Computed properties of Ru2PdNiSi2 (P-6m2)

The starting structure is that of Ni2Si (P6_3/mmc), with 1/2 of the Ni replaced by Ru and 1/4 of the Ni replaced by Pd in one ordered arrangement.

How was it computed?
Our DFT code relaxed the cell in PBE, with our DFT code's soft PAW datasets, plane waves to 420 eV, Gaussian smearing of 0.1 eV. That geometry also served for SCAN (VASP). A copy was also relaxed with the machine-learned potential MACE-MPA-0.

Computing times, on virtual CPUs of a shared Intel Xeon (Granite Rapids) server
Method | k-points | One run
PBE (our DFT code) | 11×11×7 | 69 s on 1 CPU
SCAN (VASP) | 11×11×7 | not given
MACE-MPA-0 | n/a | under 1 s on 1 CPU
One run is the wall time to compute the 6-atom cell from scratch, at fixed geometry with those k-points, plus any analysis of its bands, orbitals and charges, which differs between methods.

A machine-learned potential finds that this structure, once disturbed, distorts and gains at least 141 meV per atom. The density of states is a broadened average over interpolated bands, and can be 20% or more from the value at the Fermi level itself. The properties listed below are for a state with no moment on Ni.

Where are the atoms?
The crystal is hexagonal (P-6m2). Its primitive cell in POSCAR format:
Ru2PdNiSi2
1.0
4.0544 0 0
-2.0272 3.5113 0
0 0 5.4982
Si Ni Ru Pd
2 1 2 1
Direct
0.3333 0.6667 0
0 0 0.5
0 0 0
0.6667 0.3333 0.2381
0.6667 0.3333 0.7619
0.3333 0.6667 0.5

What does the calculation predict?
Property | Method and value
Formation energy (eV/atom) | PBE gives −0.311, MACE-MPA-0 gives −0.313
Volume per atom (Å³) | PBE gives 13.05, MACE-MPA-0 gives 12.84
Bulk modulus (GPa) | MACE-MPA-0 gives 256
Density of states at E_F (states/eV per atom) | PBE gives 0.71, SCAN gives 0.61

It has no band gap in PBE, and the states at the Fermi level are mainly Ru d.

What is known of its stability?
At 0 K, MACE-MPA-0 finds it unstable, with imaginary vibration at the zone centre (down to 138i cm⁻¹).